Computed properties of InGa3P2Sb2 (Cc)

InGa3P2Sb2 was derived from InAl3P2Sb2 (Cmm2; itself made from AlP by substitution) by replacing Al by Ga, then rearranging the P and Sb atoms into a pattern of space group Cc.

Structure relaxed by r2SCAN in the program VASP. Also run on that structure: the hybrid HSE06 (VASP). Relaxed separately: PBEsol (VASP).

Computing times, on virtual CPUs of a shared AMD EPYC server
Method | k-points | One run
r2SCAN (VASP) | 4×4×4 | 3.6 min on 12 CPUs
PBEsol (VASP) | 4×4×4 | 2.9 min on 8 CPUs
TM (VASP) | 4×4×4 | 5.3 min on 8 CPUs
SCAN0 (VASP) | 2×2×2 | 5.1 min on 16 CPUs
HSE06 (VASP) | 2×2×2 | 4.5 min on 16 CPUs
One run is the wall time to compute the 16-atom cell from scratch, at fixed geometry with those k-points, plus any analysis of its bands, orbitals and charges, which differs between methods.

Spin-orbit coupling is left out of the properties listed below, though the crystal holds Sb. The formation energy's elemental references include orthorhombic P.

The crystal is monoclinic (Cc). Its primitive cell in extended XYZ format, in Å:
16
Lattice="-8.3582 0 0.0213 4.164 -4.1817 5.8923 4.164 4.1817 5.8923" pbc="T T T"
Ga 4.059 4.069 5.892
Ga -0.12 0.112 5.903
Ga 6.249 -1.962 8.93
Ga -2.091 -2.007 2.877
Ga -2.106 2.007 8.78
Ga -2.094 1.962 3.048
P -0.031 2.003 7.427
P 4.148 2.178 7.416
P -2.024 -0.008 4.377
P 6.319 0.008 10.258
Sb 4.151 -2.157 7.412
Sb -0.028 -2.025 7.422
Sb 2.001 0.005 4.376
Sb 1.986 -0.005 10.279
In 0.101 4.052 5.9
In -4.078 0.129 5.911

Property | r2SCAN | HSE06 | PBEsol
Band gap (eV) | 0.09 | 0.26 | n/a
Formation energy (eV/atom) | −0.259 | n/a | −0.143
Volume per atom (Å³) | 25.79 | n/a | 25.50

The r2SCAN gap is so narrow that the bands may be crossed or inverted.

At 0 K, the machine-learned potential PET-OMat-S finds no imaginary vibration at the zone centre. In r2SCAN another ordering, of space group Cmm2, lies 7 meV/atom lower.